Relaxed structures: Y3TaO7

In Y3TaO7, one Y atom in 12 (8-fold site) was replaced by Sr, La or Hf. All runs used one cell of 44 atoms, in which the atoms and the lattice relaxed.

Sr substituting for Y (8-fold site) in Y3TaO7 (Cmcm), 1 in 12, spin-polarized, relaxed in r2SCAN:
{"group": "C2/m", "cell": {"a": 18.313, "b": 7.442, "c": 10.522, "beta": 125.03}, "sites": [["O", "4i", 0.1232, 0.5, 0.7615], ["O", "4i", 0.1245, 0.5, 0.4968], ["O", "4i", 0.1249, 0, 0.5612], ["O", "4i", 0.1252, 0.5, 0.058], ["O", "4i", 0.1355, 0, 0.9972], ["O", "4i", 0.1375, 0, 0.2816], ["O", "8j", 0.0158, 0.1961, 0.6405], ["O", "8j", 0.0179, 0.3092, 0.1454], ["O", "8j", 0.233, 0.1985, 0.8563], ["O", "8j", 0.2334, 0.3077, 0.3587], ["Sr", "2a", 0, 0, 0], ["Ta", "2b", 0, 0.5, 0], ["Ta", "2c", 0, 0, 0.5], ["Ta", "4i", 0.25, 0, 0.7511], ["Y", "2d", 0, 0.5, 0.5], ["Y", "4i", 0.2484, 0.5, 0.7524], ["Y", "8j", 0.1244, 0.2659, 0.8924], ["Y", "8j", 0.1259, 0.2346, 0.3942]]}

Sr substituting for Y (8-fold site) in Y3TaO7 (Cmcm), 1 in 12, spin-polarized, relaxed in PBEsol:
{"group": "C2/m", "cell": {"a": 18.224, "b": 7.393, "c": 10.462, "beta": 124.98}, "sites": [["O", "4i", 0.1232, 0.5, 0.761], ["O", "4i", 0.1245, 0.5, 0.4967], ["O", "4i", 0.1249, 0, 0.5593], ["O", "4i", 0.1253, 0.5, 0.0567], ["O", "4i", 0.1355, 0, 0.9973], ["O", "4i", 0.1371, 0, 0.2806], ["O", "8j", 0.0162, 0.1976, 0.641], ["O", "8j", 0.0179, 0.3079, 0.1458], ["O", "8j", 0.2329, 0.1999, 0.8565], ["O", "8j", 0.2333, 0.3063, 0.3589], ["Sr", "2a", 0, 0, 0], ["Ta", "2b", 0, 0.5, 0], ["Ta", "2c", 0, 0, 0.5], ["Ta", "4i", 0.2499, 0, 0.751], ["Y", "2d", 0, 0.5, 0.5], ["Y", "4i", 0.2485, 0.5, 0.752], ["Y", "8j", 0.1245, 0.2665, 0.8929], ["Y", "8j", 0.1259, 0.2339, 0.3945]]}

Sr substituting for Y (8-fold site) in Y3TaO7 (Cmcm), 1 in 12, spin-polarized, relaxed in HSE06 (doubtful):
{"group": "C2/m", "cell": {"a": 18.282, "b": 7.435, "c": 10.506, "beta": 125.05}, "sites": [["O", "4i", 0.1226, 0, 0.9838], ["O", "4i", 0.1248, 0, 0.6932], ["O", "4i", 0.1249, 0, 0.252], ["O", "4i", 0.1254, 0.5, 0.1877], ["O", "4i", 0.1351, 0.5, 0.7741], ["O", "4i", 0.1401, 0.5, 0.4969], ["O", "8j", 0.0146, 0.3046, 0.8896], ["O", "8j", 0.0188, 0.1908, 0.3915], ["O", "8j", 0.2325, 0.1898, 0.6063], ["O", "8j", 0.2336, 0.3005, 0.1109], ["Sr", "2d", 0, 0.5, 0.5], ["Ta", "2b", 0, 0.5, 0], ["Ta", "2c", 0, 0, 0.5], ["Ta", "4i", 0.2495, 0, 0.7517], ["Y", "2a", 0, 0, 0], ["Y", "4i", 0.2469, 0, 0.2369], ["Y", "8j", 0.1235, 0.2341, 0.8566], ["Y", "8j", 0.1264, 0.264, 0.3572]]}

La substituting for Y (8-fold site) in Y3TaO7 (Cmcm), 1 in 12, relaxed in r2SCAN:
{"group": "C2/m", "cell": {"a": 18.3, "b": 7.445, "c": 10.506, "beta": 124.98}, "sites": [["La", "2a", 0, 0, 0], ["O", "4i", 0.1244, 0.5, 0.4869], ["O", "4i", 0.1246, 0.5, 0.7529], ["O", "4i", 0.1248, 0.5, 0.1909], ["O", "4i", 0.125, 0, 0.6889], ["O", "4i", 0.1312, 0, 0.9894], ["O", "4i", 0.1317, 0, 0.2661], ["O", "8j", 0.0157, 0.1958, 0.3907], ["O", "8j", 0.0167, 0.306, 0.8907], ["O", "8j", 0.234, 0.1969, 0.61], ["O", "8j", 0.2341, 0.3057, 0.1089], ["Ta", "2b", 0, 0.5, 0], ["Ta", "2c", 0, 0, 0.5], ["Ta", "4i", 0.2497, 0.5, 0.2495], ["Y", "2d", 0, 0.5, 0.5], ["Y", "4i", 0.2483, 0.5, 0.7472], ["Y", "8j", 0.1259, 0.2677, 0.3606], ["Y", "8j", 0.1261, 0.2336, 0.8578]]}

La substituting for Y (8-fold site) in Y3TaO7 (Cmcm), 1 in 12, relaxed in PBEsol:
{"group": "C2/m", "cell": {"a": 18.211, "b": 7.395, "c": 10.447, "beta": 124.95}, "sites": [["La", "2a", 0, 0, 0], ["O", "4i", 0.1244, 0.5, 0.4875], ["O", "4i", 0.1246, 0.5, 0.753], ["O", "4i", 0.1248, 0.5, 0.1928], ["O", "4i", 0.125, 0, 0.6907], ["O", "4i", 0.1309, 0, 0.9899], ["O", "4i", 0.1314, 0, 0.2657], ["O", "8j", 0.0159, 0.1973, 0.3907], ["O", "8j", 0.0169, 0.3045, 0.8906], ["O", "8j", 0.2338, 0.1984, 0.6096], ["O", "8j", 0.2339, 0.3043, 0.1084], ["Ta", "2b", 0, 0.5, 0], ["Ta", "2c", 0, 0, 0.5], ["Ta", "4i", 0.2497, 0.5, 0.2495], ["Y", "2d", 0, 0.5, 0.5], ["Y", "4i", 0.2484, 0.5, 0.7472], ["Y", "8j", 0.1259, 0.2682, 0.3599], ["Y", "8j", 0.126, 0.233, 0.8572]]}

La substituting for Y (8-fold site) in Y3TaO7 (Cmcm), 1 in 12, relaxed in HSE06:
{"group": "C2/m", "cell": {"a": 18.267, "b": 7.434, "c": 10.489, "beta": 124.98}, "sites": [["La", "2d", 0, 0.5, 0.5], ["O", "4i", 0.1244, 0, 0.9868], ["O", "4i", 0.1246, 0, 0.2528], ["O", "4i", 0.1248, 0, 0.6906], ["O", "4i", 0.125, 0.5, 0.1886], ["O", "4i", 0.1311, 0.5, 0.4891], ["O", "4i", 0.1316, 0.5, 0.7658], ["O", "8j", 0.0155, 0.3046, 0.8905], ["O", "8j", 0.0165, 0.194, 0.3907], ["O", "8j", 0.2342, 0.3035, 0.1102], ["O", "8j", 0.2343, 0.1939, 0.609], ["Ta", "2b", 0, 0.5, 0], ["Ta", "2c", 0, 0, 0.5], ["Ta", "4i", 0.2497, 0, 0.7495], ["Y", "2a", 0, 0, 0], ["Y", "4i", 0.2484, 0, 0.2472], ["Y", "8j", 0.1259, 0.2326, 0.8611], ["Y", "8j", 0.1261, 0.2662, 0.3583]]}

Hf substituting for Y (8-fold site) in Y3TaO7 (Cmcm), 1 in 12, spin-polarized, relaxed in r2SCAN:
{"group": "C2/m", "cell": {"a": 18.05, "b": 7.366, "c": 10.476, "beta": 124.8}, "sites": [["Hf", "2a", 0, 0, 0], ["O", "4i", 0.117, 0, 0.9862], ["O", "4i", 0.1183, 0, 0.2397], ["O", "4i", 0.124, 0.5, 0.7558], ["O", "4i", 0.1248, 0.5, 0.2024], ["O", "4i", 0.1255, 0, 0.6933], ["O", "4i", 0.1258, 0.5, 0.4898], ["O", "8j", 0.0099, 0.2815, 0.8901], ["O", "8j", 0.0162, 0.1982, 0.3922], ["O", "8j", 0.2331, 0.2998, 0.1086], ["O", "8j", 0.2337, 0.1983, 0.6107], ["Ta", "2b", 0, 0.5, 0], ["Ta", "2c", 0, 0, 0.5], ["Ta", "4i", 0.247, 0.5, 0.2456], ["Y", "2d", 0, 0.5, 0.5], ["Y", "4i", 0.2486, 0.5, 0.7484], ["Y", "8j", 0.1219, 0.2334, 0.8583], ["Y", "8j", 0.1254, 0.2665, 0.3577]]}

Hf substituting for Y (8-fold site) in Y3TaO7 (Cmcm), 1 in 12, spin-polarized, relaxed in PBEsol:
{"group": "C2/m", "cell": {"a": 17.984, "b": 7.32, "c": 10.431, "beta": 125.01}, "sites": [["Hf", "2d", 0, 0.5, 0.5], ["O", "4i", 0.1166, 0.5, 0.4857], ["O", "4i", 0.1177, 0.5, 0.7398], ["O", "4i", 0.1238, 0, 0.7056], ["O", "4i", 0.124, 0, 0.2556], ["O", "4i", 0.1259, 0, 0.9909], ["O", "4i", 0.1261, 0.5, 0.1948], ["O", "8j", 0.0114, 0.2164, 0.3916], ["O", "8j", 0.016, 0.3004, 0.8917], ["O", "8j", 0.2336, 0.2041, 0.6086], ["O", "8j", 0.2345, 0.3004, 0.1116], ["Ta", "2b", 0, 0.5, 0], ["Ta", "2c", 0, 0, 0.5], ["Ta", "4i", 0.2449, 0, 0.7416], ["Y", "2a", 0, 0, 0], ["Y", "4i", 0.2488, 0, 0.2488], ["Y", "8j", 0.1223, 0.2672, 0.357], ["Y", "8j", 0.1258, 0.2334, 0.859]]}

Hf substituting for Y (8-fold site) in Y3TaO7 (Cmcm), 1 in 12, spin-polarized, relaxed in HSE06:
{"group": "C2/m", "cell": {"a": 18.018, "b": 7.355, "c": 10.454, "beta": 124.77}, "sites": [["Hf", "2a", 0, 0, 0], ["O", "4i", 0.1173, 0, 0.9863], ["O", "4i", 0.1187, 0, 0.2402], ["O", "4i", 0.1239, 0.5, 0.7558], ["O", "4i", 0.125, 0.5, 0.2021], ["O", "4i", 0.1254, 0, 0.6931], ["O", "4i", 0.1257, 0.5, 0.4895], ["O", "8j", 0.0097, 0.2814, 0.8898], ["O", "8j", 0.0161, 0.1978, 0.3919], ["O", "8j", 0.2331, 0.3009, 0.1085], ["O", "8j", 0.2338, 0.1982, 0.6105], ["Ta", "2b", 0, 0.5, 0], ["Ta", "2c", 0, 0, 0.5], ["Ta", "4i", 0.2474, 0.5, 0.2465], ["Y", "2d", 0, 0.5, 0.5], ["Y", "4i", 0.2484, 0.5, 0.7481], ["Y", "8j", 0.1219, 0.2336, 0.8587], ["Y", "8j", 0.1253, 0.2665, 0.3577]]}
